Relaxed structures: BiSbS3

Sheets with different numbers of (001) layers were taken from layered BiSbS3, stacked as in the bulk. Indices refer to the conventional cell of the ordered crystal (Cm). Each sheet stands free in vacuum, and its atoms and in-plane lattice relaxed.

BiSbS3 (Cm), relaxed in r2SCAN+D3(BJ) (VASP):
{"group": "Cm", "cell": {"a": 14.44, "b": 3.848, "c": 9.264, "beta": 95.26}, "sites": [["Bi", "2a", 0.2613, 0.5, 0.8056], ["Bi", "2a", 0.4884, 0.5, 0.2031], ["S", "2a", 0.0663, 0.5, 0.3559], ["S", "2a", 0.1442, 0.5, 0.9976], ["S", "2a", 0.1567, 0, 0.6533], ["S", "2a", 0.3347, 0.5, 0.3364], ["S", "2a", 0.3525, 0, 0.0063], ["S", "2a", 0.4371, 0, 0.6557], ["Sb", "2a", 0.0188, 0, 0.7947], ["Sb", "2a", 0.2399, 0, 0.1914]]}

A sheet of BiSbS3 (Cm), 1 layer, relaxed in r2SCAN+D3(BJ) (VASP):
10
Lattice="3.8389 0 0 -1.9194 7.2031 0 0 0 19.4021" pbc="T T F"
S 1.919 0.578 6.446
S 1.919 4.667 6.5
Sb 1.919 6.781 7.78
Bi 0 3.291 7.924
S 0 5.147 9.679
S 1.919 2.111 9.757
Sb 1.919 3.884 11.464
Bi 0 0.287 11.655
S 0 2.655 12.792
S 0 6.615 13.14

A sheet of BiSbS3 (Cm), 2 layers, relaxed in r2SCAN+D3(BJ) (VASP):
20
Lattice="3.842 0 0 -1.921 7.208 0 0 0 28.2393" pbc="T T F"
S 1.921 0.483 6.227
S 1.921 4.58 6.297
Sb 1.921 6.7 7.562
Bi 0 3.21 7.725
S 0 5.059 9.482
S 1.921 2.04 9.557
Sb 1.921 3.815 11.279
Bi 0 0.235 11.377
S 0 2.57 12.608
S 0 6.454 12.791
S 1.921 5.388 15.55
S 1.921 1.355 15.579
Sb 0 0.283 16.867
Bi 0 4.001 16.962
S 0 5.871 18.719
S 1.921 2.847 18.807
Sb 1.921 4.622 20.509
Bi 0 1.022 20.713
S 0 3.396 21.838
S 1.921 0.154 22.198
